Monoclinic LaYSc2O6 from first principles

The starting structure is that of La2O3 (P-3m1), with 1/2 of the La replaced by Sc and 1/4 of the La replaced by Y in one ordered arrangement.

How was it computed?
LDA: plane-wave DFT (Quantum ESPRESSO), gave the structure
MACE-MPA-0: machine-learned potential, relaxed for itself

Computing times, on virtual CPUs of a shared server
Method | k-points | One run
LDA (Quantum ESPRESSO) | 7×4×7 | 2.1 min on 8 CPUs
MACE-MPA-0 | n/a | under 1 s on 1 CPU
One run is the wall time to compute the 10-atom cell from scratch, at fixed geometry with those k-points, plus any analysis of its bands, orbitals and charges, which differs between methods.

Where are the atoms?
The crystal is monoclinic (Cm). Its primitive cell in POSCAR format:
LaYSc2O6
1.0
0 3.4235 0
-3.1146 0 5.5085
6.6773 -1.7118 0.0541
O Sc Y La
6 2 1 1
Direct
0.6884 0.0381 0.3767
0.3211 0.9459 0.6423
0.9992 0.9562 0.9983
0.125 0.4384 0.25
0.8135 0.514 0.6271
0.4937 0.5591 0.9873
0.3944 0.7318 0.7889
0.6454 0.2954 0.2908
0.1258 0.7931 0.2515
0.8935 0.2281 0.787

La has 8 O at 2.32 to 2.71 Å; Y has 7 O at 2.19 to 2.39 Å.

What does the calculation predict?
Property | Method and value
Band gap (eV) | LDA gives 3.20
Formation energy (eV/atom) | LDA gives −3.820, MACE-MPA-0 gives −3.590
Volume per atom (Å³) | LDA gives 12.65, MACE-MPA-0 gives 13.59
Harmonic-mean electron mass (m_e) | LDA gives 1.359
Highest TO phonon at Γ (cm⁻¹) | LDA gives 657, MACE-MPA-0 gives 607

In LDA the gap is indirect; the valence edge is mainly O p.

What is known of its stability?
At 0 K, LDA finds no imaginary vibration at the zone centre, though MACE-MPA-0 finds it unstable against strain.